Relaxed structures: Ga3Sb2As

One point defect at a time was put into Ga3Sb2As: Sb interstitial; F interstitial; H interstitial. The perfect cell has 30 atoms. Its lattice was held, and the atoms relaxed.

A neutral Sb interstitial in Ga3Sb2As (Imm2), 30-atom cell, relaxed in r2SCAN:
31
Lattice="2.9854 -8.9714 0.0047 2.9854 -0.0047 8.9714 -5.9709 -5.9841 5.9841" pbc="T T T"
Sb 1.459 -7.438 1.543
Ga -0.114 -3.086 2.996
Ga -0.045 -8.912 3.123
Sb 1.516 -4.575 4.416
Sb -1.364 -13.317 4.549
As -1.49 -7.519 4.544
Sb 1.596 -10.355 4.575
Ga 3.169 -8.592 5.813
Ga -0.111 -6.039 5.943
Ga -2.941 -14.833 6.012
Ga -2.843 -8.952 6.007
Ga 0.05 -11.786 6.133
As 2.224 -0.58 6.845
Sb 0.634 -2.58 7.073
As -1.461 -10.389 7.448
Sb -4.585 -7.576 7.454
Sb 1.503 -7.43 7.477
Sb -1.677 -4.638 7.587
Ga -2.828 -11.887 8.822
Ga 0 -9.05 8.878
Ga -3.221 -6.055 9.099
Ga 2.877 -5.888 9.109
Ga -0.059 -3.381 9.385
As -1.442 -13.244 10.299
Sb 1.499 -10.46 10.52
Sb -1.441 -7.48 10.45
As 1.485 -4.663 10.71
Ga -0.045 -12.015 11.932
Ga -2.904 -9.047 11.949
Ga 0.08 -6.076 12.124
Sb -1.471 -10.493 13.563

A neutral Sb interstitial in Ga3Sb2As (Imm2), 30-atom cell, relaxed in PBEsol:
31
Lattice="2.9767 -8.9469 0.0039 2.9767 -0.0039 8.9469 -5.9535 -5.9672 5.9672" pbc="T T T"
Sb 1.447 -7.421 1.537
Ga -0.112 -3.081 2.998
Ga -0.069 -8.875 3.108
Sb 1.517 -4.554 4.426
Sb 1.574 -10.32 4.546
As -1.489 -7.48 4.533
Sb -1.374 -13.286 4.559
Ga 3.163 -8.599 5.806
Ga -0.105 -6.016 5.939
Ga -2.96 -14.83 5.998
Ga -2.829 -8.923 5.986
Ga 0.066 -11.759 6.124
As 2.308 -0.573 6.76
Sb 0.58 -2.532 6.998
As -1.46 -10.367 7.421
Sb -4.567 -7.565 7.439
Sb 1.507 -7.42 7.457
Sb -1.663 -4.628 7.585
Ga -2.825 -11.855 8.797
Ga 0.009 -9.042 8.842
Ga -3.218 -6.048 9.09
Ga 2.86 -5.869 9.086
Ga -0.036 -3.338 9.346
As -1.441 -13.213 10.276
Sb -1.413 -7.459 10.403
Sb 1.483 -10.439 10.5
As 1.478 -4.643 10.684
Ga -0.053 -11.994 11.914
Ga -2.885 -8.997 11.925
Ga 0.062 -6.047 12.094
Sb -1.471 -10.461 13.533

A neutral F interstitial in Ga3Sb2As (Imm2), 30-atom cell, relaxed in r2SCAN:
31
Lattice="2.9854 -8.9714 0.0047 2.9854 -0.0047 8.9714 -5.9709 -5.9841 5.9841" pbc="T T T"
Sb 1.487 -7.474 1.493
Ga -0.067 -3.084 2.878
Ga -0.075 -8.891 3.076
Sb 1.536 -10.444 4.44
As -1.5 -7.474 4.485
Sb 1.487 -4.482 4.485
Sb -1.418 -13.414 4.55
Ga -0.075 -6.065 5.902
Ga -2.89 -8.954 5.965
Ga 3.112 -8.982 5.993
Ga 2.937 -2.884 6.04
Ga 0.08 -11.725 6.228
As -1.627 -10.467 7.478
F 1.304 -10.469 7.48
Sb -4.478 -7.471 7.465
Sb 1.536 -7.429 7.456
Sb -1.478 -4.545 7.511
As 1.503 -1.498 7.475
Ga 0.08 -9.217 8.736
Ga 2.937 -0.062 8.862
Ga -2.89 -11.987 8.998
Ga 0.108 -2.988 8.966
Ga -3.037 -5.951 9.099
Ga 2.919 -5.872 9.067
Sb -1.418 -7.539 10.425
As -1.484 -13.462 10.473
Sb 1.507 -10.505 10.527
As 1.47 -4.497 10.475
Ga -0.052 -12.093 11.933
Ga 0.086 -5.99 11.968
Sb -1.493 -10.458 13.453

A neutral F interstitial in Ga3Sb2As (Imm2), 30-atom cell, relaxed in PBEsol:
31
Lattice="2.9767 -8.9469 0.0039 2.9767 -0.0039 8.9469 -5.9535 -5.9672 5.9672" pbc="T T T"
Sb 1.485 -7.454 1.486
Ga -0.067 -3.08 2.866
Ga -0.073 -8.866 3.067
Sb 1.532 -10.419 4.426
Sb -1.408 -13.372 4.54
As -1.499 -7.451 4.47
Sb 1.485 -4.467 4.473
Ga -2.88 -8.928 5.947
Ga -0.073 -6.048 5.885
Ga 3.096 -8.964 5.983
Ga 2.933 -2.874 6.023
Ga 0.072 -11.701 6.199
Sb -4.463 -7.449 7.446
Sb 1.532 -7.407 7.438
As -1.618 -10.438 7.457
F 1.336 -10.44 7.459
Sb -1.479 -4.533 7.489
As 1.5 -1.494 7.456
Ga 0.072 -9.18 8.72
Ga 2.933 -0.061 8.836
Ga 0.099 -2.971 8.933
Ga -2.881 -11.954 8.973
Ga 2.909 -5.851 9.046
Ga -3.03 -5.934 9.079
As -1.488 -13.428 10.447
Sb -1.408 -7.521 10.391
As 1.452 -4.48 10.442
Sb 1.498 -10.474 10.499
Ga -0.053 -12.064 11.899
Ga 0.082 -5.973 11.934
Sb -1.487 -10.431 13.415

A neutral H interstitial in Ga3Sb2As (Imm2), 30-atom cell, relaxed in r2SCAN:
31
Lattice="2.9854 -8.9714 0.0047 2.9854 -0.0047 8.9714 -5.9709 -5.9841 5.9841" pbc="T T T"
Sb 1.525 -7.46 1.475
Ga -0.064 -3.087 2.882
Ga 0.095 -8.709 3.257
Sb 1.496 -10.515 4.508
As -1.52 -7.436 4.528
Sb 1.475 -4.524 4.45
Ga -2.885 -8.996 5.933
Ga -0.083 -6.046 5.924
Ga -0.108 -11.906 6.045
Ga 3.09 -9.036 5.985
Ga 2.899 -2.939 6.016
As -1.55 -10.474 7.416
Sb -4.47 -7.515 7.448
Sb 1.497 -7.506 7.445
Sb -1.525 -4.481 7.486
As 1.503 -1.52 7.458
Ga -0.142 -9.037 8.793
Ga 0.209 -3.077 8.896
Ga 2.929 -0.118 8.884
Ga -2.851 -11.972 8.957
Ga -3.062 -5.933 9.05
Ga 2.923 -5.928 9.029
Sb 1.225 -10.83 10.115
As -1.569 -13.54 10.452
Sb -1.489 -7.495 10.469
As 1.497 -4.526 10.454
H 2.008 -9.63 11.302
Ga -0.162 -12.158 11.887
Ga 0.133 -6.004 11.942
Sb -1.513 -10.479 13.422
Sb -1.504 -4.537 13.421

A neutral H interstitial in Ga3Sb2As (Imm2), 30-atom cell, relaxed in PBEsol:
31
Lattice="2.9767 -8.9469 0.0039 2.9767 -0.0039 8.9469 -5.9535 -5.9672 5.9672" pbc="T T T"
Sb 1.526 -7.438 1.464
Ga -0.057 -3.078 2.871
Ga 0.105 -8.684 3.248
Sb 1.47 -4.514 4.439
Sb 1.493 -10.495 4.494
As -1.519 -7.418 4.516
Ga -2.878 -8.973 5.915
Ga -0.087 -6.027 5.91
Ga -0.111 -11.873 6.03
Ga 3.075 -9.01 5.967
Ga 2.887 -2.931 5.997
As -1.549 -10.446 7.397
Sb -4.45 -7.491 7.428
Sb 1.494 -7.48 7.423
As 1.498 -1.51 7.434
Sb -1.522 -4.462 7.47
Ga -0.142 -9.005 8.765
Ga -2.841 -11.938 8.935
Ga 0.221 -3.068 8.87
Ga 2.924 -0.118 8.859
Ga -3.05 -5.914 9.029
Ga 2.917 -5.909 9.002
Sb 1.217 -10.807 10.08
As -1.569 -13.503 10.422
Sb -1.484 -7.475 10.442
As 1.494 -4.514 10.428
H 1.979 -9.603 11.269
Ga -0.165 -12.128 11.859
Ga 0.133 -5.988 11.909
Sb -1.51 -10.447 13.382
Sb -1.496 -4.524 13.385
